Tetragonal BaCuGa from first principles

BaCuGa was derived from BaPdGa (P4/nmm) by replacing Pd by Cu. Relaxed with PBEsol (Quantum ESPRESSO) in place of PBEsol (our DFT code), this cell has proportions that differ by 3%, so its geometry is uncertain.

Our DFT code relaxed the cell in PBEsol, with our DFT code's soft PAW datasets, plane waves to 420 eV, Gaussian smearing of 0.1 eV. A copy was also relaxed with the machine-learned potential MACE-MPA-0.

Computing times, on virtual CPUs of a shared AMD EPYC server
Method | k-points | One run
PBEsol (our DFT code) | 8×8×5 | 31 s on 1 CPU
r2SCAN (our DFT code) | 8×8×5 | 33 s on 1 CPU
HSE06 (our DFT code) | 7×7×4 | 38 s on 4 CPUs
HISS (our DFT code) | 7×7×4 | 39 s on 4 CPUs
MACE-MPA-0 | n/a | under 1 s on 1 CPU
One run is the wall time to compute the 6-atom cell from scratch, at fixed geometry with those k-points, plus any analysis of its bands, orbitals and charges, which differs between methods.

PBEsol: This metal's shear constants change too much with the k-mesh or smearing to give. The plasma energy is the unscreened one, from the bands' slopes on the Fermi surface, which was sampled on a fine grid of its own, and not on the k-mesh. It is not the plasmon's energy, which is shifted by transitions between bands. Among metals that have been measured, Drude fits to optical data mostly come within 10% of such values for simple and noble metals. They are up to about 40% lower for transition metals and their compounds, and lower still for strongly correlated ones. The mean over directions is a root mean square, and can be far from the value in any one direction: here the values in the basal plane and along c differ by a factor of up to 2.4. The product ρλ of resistivity and mean free path follows from the Fermi surface alone, which was sampled on a fine grid of its own, and not on the k-mesh. It assumes one mean free path λ for all electrons, and gives neither ρ nor λ by itself. The smaller it is, the less resistivity a thin film's or wire's surfaces add. As a guide to real films it is rough: among metals that have been measured, fits to resistivity against thickness match it for some, and are larger for most, at times tenfold. The mean over directions is a harmonic one, and can be far from the value in any one direction: here the values in the basal plane and along c differ by a factor of up to 5.6. A review of the runs doubts the resistivity times mean free path, ρλ (mean over directions) and Drude plasma energy (mean over directions) from r2SCAN (our DFT code), as this method may have relaxed the cell to another structure than the given one.

The crystal is tetragonal (P4/nmm). Its primitive cell in extended XYZ format, in Å:
6
Lattice="4.3554 0 0 0 4.3554 0 0 0 8.1148" pbc="T T T"
Ga 2.178 0 6.935
Ga 0 2.178 1.18
Cu 0 0 0
Cu 2.178 2.178 0
Ba 2.178 0 2.52
Ba 0 2.178 5.595

At 0 K, PBEsol finds an imaginary vibration in a supercell of 108 atoms, which may only come from too few k-points.

Method | Formation energy (eV/atom) | Volume per atom (Å³) | Drude plasma energy (mean over directions), in eV | Resistivity times mean free path, ρλ (mean over directions), in 10⁻¹⁶ Ω m²
PBEsol | −0.253 | 25.66 | 3.91 | 15.7
MACE-MPA-0 | −0.260 | 28.13 | n/a | n/a

It has no band gap in PBEsol, and the states at the Fermi level are mainly Ga p and Ba d. It has none in HSE06 or HISS either.